Relaxed structures: Hf2SiN

In Hf2SiN, every N atom was replaced by C or O. Each began in the structure of Hf2SiN, and the atoms and the lattice relaxed within its symmetry.

Hf2SiN (P63/mmc), relaxed in BEEF-vdW (VASP):
{"group": "P6_3/mmc", "cell": {"a": 3.211, "c": 13.343}, "sites": [["Hf", "4f", "1/3", "2/3", 0.5964], ["N", "2a", 0, 0, 0], ["Si", "2c", "1/3", "2/3", 0.25]]}

Hf2SiN (P63/mmc), relaxed in MS2 (VASP):
{"group": "P6_3/mmc", "cell": {"a": 3.17, "c": 13.312}, "sites": [["Hf", "4f", "1/3", "2/3", 0.5957], ["N", "2a", 0, 0, 0], ["Si", "2c", "1/3", "2/3", 0.25]]}

Hf2SiN (P63/mmc), relaxed in HSE12s+SOC (our DFT code):
{"group": "P6_3/mmc", "cell": {"a": 3.201, "c": 13.256}, "sites": [["Hf", "4f", "1/3", "2/3", 0.596], ["N", "2a", 0, 0, 0], ["Si", "2c", "1/3", "2/3", 0.25]]}

Hf2SiC (P63/mmc), relaxed in LDA (VASP):
{"group": "P6_3/mmc", "cell": {"a": 3.217, "c": 13.283}, "sites": [["C", "2a", 0, 0, 0], ["Hf", "4f", "1/3", "2/3", 0.5946], ["Si", "2c", "1/3", "2/3", 0.25]]}

Hf2SiC (P63/mmc), relaxed in MS2 (VASP):
{"group": "P6_3/mmc", "cell": {"a": 3.241, "c": 13.365}, "sites": [["C", "2a", 0, 0, 0], ["Hf", "4f", "1/3", "2/3", 0.5945], ["Si", "2c", "1/3", "2/3", 0.25]]}

Hf2SiO (P63/mmc), relaxed in PBEsol (our DFT code):
{"group": "P6_3/mmc", "cell": {"a": 3.025, "c": 14.42}, "sites": [["Hf", "4f", "1/3", "2/3", 0.6026], ["O", "2a", 0, 0, 0], ["Si", "2c", "1/3", "2/3", 0.25]]}

Hf2SiO (P63/mmc), relaxed in LDA (VASP):
{"group": "P6_3/mmc", "cell": {"a": 3.001, "c": 14.261}, "sites": [["Hf", "4f", "1/3", "2/3", 0.6017], ["O", "2a", 0, 0, 0], ["Si", "2c", "1/3", "2/3", 0.25]]}

Hf2SiO (P63/mmc), relaxed in BEEF-vdW (VASP):
{"group": "P6_3/mmc", "cell": {"a": 3.049, "c": 14.65}, "sites": [["Hf", "4f", "1/3", "2/3", 0.6038], ["O", "2a", 0, 0, 0], ["Si", "2c", "1/3", "2/3", 0.25]]}

Hf2SiO (P63/mmc), relaxed in MS2 (VASP):
{"group": "P6_3/mmc", "cell": {"a": 3.008, "c": 14.498}, "sites": [["Hf", "4f", "1/3", "2/3", 0.6028], ["O", "2a", 0, 0, 0], ["Si", "2c", "1/3", "2/3", 0.25]]}

Hf2SiO (P63/mmc), relaxed in HSE12s+SOC (our DFT code):
{"group": "P6_3/mmc", "cell": {"a": 3.039, "c": 14.467}, "sites": [["Hf", "4f", "1/3", "2/3", 0.6027], ["O", "2a", 0, 0, 0], ["Si", "2c", "1/3", "2/3", 0.25]]}

Hf2SiO (P63/mmc), relaxed in HSE06 (our DFT code):
{"group": "P6_3/mmc", "cell": {"a": 3.038, "c": 14.533}, "sites": [["Hf", "4f", "1/3", "2/3", 0.6029], ["O", "2a", 0, 0, 0], ["Si", "2c", "1/3", "2/3", 0.25]]}

Hf2SiC (P63/mmc), held on the lattice of Hf2SiN, relaxed in r2SCAN (our DFT code):
{"group": "P6_3/mmc", "cell": {"a": 3.202, "c": 13.289}, "sites": [["C", "2a", 0, 0, 0], ["Hf", "4f", "1/3", "2/3", 0.5958], ["Si", "2c", "1/3", "2/3", 0.25]]}

Hf2SiC (P63/mmc), held on the lattice of Hf2SiN, relaxed in PBEsol (our DFT code):
{"group": "P6_3/mmc", "cell": {"a": 3.175, "c": 13.282}, "sites": [["C", "2a", 0, 0, 0], ["Hf", "4f", "1/3", "2/3", 0.5956], ["Si", "2c", "1/3", "2/3", 0.25]]}

Hf2SiC (P63/mmc), held on the lattice of Hf2SiN, relaxed in LDA (VASP):
{"group": "P6_3/mmc", "cell": {"a": 3.151, "c": 13.225}, "sites": [["C", "2a", 0, 0, 0], ["Hf", "4f", "1/3", "2/3", 0.5955], ["Si", "2c", "1/3", "2/3", 0.25]]}

Hf2SiC (P63/mmc), held on the lattice of Hf2SiN, relaxed in BEEF-vdW (VASP):
{"group": "P6_3/mmc", "cell": {"a": 3.211, "c": 13.343}, "sites": [["C", "2a", 0, 0, 0], ["Hf", "4f", "1/3", "2/3", 0.5957], ["Si", "2c", "1/3", "2/3", 0.25]]}

Hf2SiC (P63/mmc), held on the lattice of Hf2SiN, relaxed in MS2 (VASP):
{"group": "P6_3/mmc", "cell": {"a": 3.17, "c": 13.312}, "sites": [["C", "2a", 0, 0, 0], ["Hf", "4f", "1/3", "2/3", 0.5954], ["Si", "2c", "1/3", "2/3", 0.25]]}

Hf2SiC (P63/mmc), held on the lattice of Hf2SiN, relaxed in HSE06 (our DFT code):
{"group": "P6_3/mmc", "cell": {"a": 3.205, "c": 13.264}, "sites": [["C", "2a", 0, 0, 0], ["Hf", "4f", "1/3", "2/3", 0.5955], ["Si", "2c", "1/3", "2/3", 0.25]]}
